Relaxed structures: Zn2SeTe

In Zn2SeTe, every Zn atom was replaced by Mn, Cd or Hg. Each began in the structure of Zn2SeTe, and the atoms and the lattice relaxed within its symmetry.

Mn2SeTe (P-4m2), spin-polarized, not the ground state, relaxed in PBE (Quantum ESPRESSO):
{"group": "P-4m2", "cell": {"a": 4.357, "c": 6.158}, "sites": [["Mn", "2g", 0, 0.5, 0.2273], ["Se", "1b", 0.5, 0.5, 0], ["Te", "1d", 0, 0, 0.5]]}

Mn2SeTe (P-4m2), held on the lattice of Zn2SeTe, spin-polarized, relaxed in PBE (Quantum ESPRESSO):
{"group": "P-4m2", "cell": {"a": 4.222, "c": 5.947}, "sites": [["Mn", "2g", 0, 0.5, 0.2247], ["Se", "1b", 0.5, 0.5, 0], ["Te", "1d", 0, 0, 0.5]]}
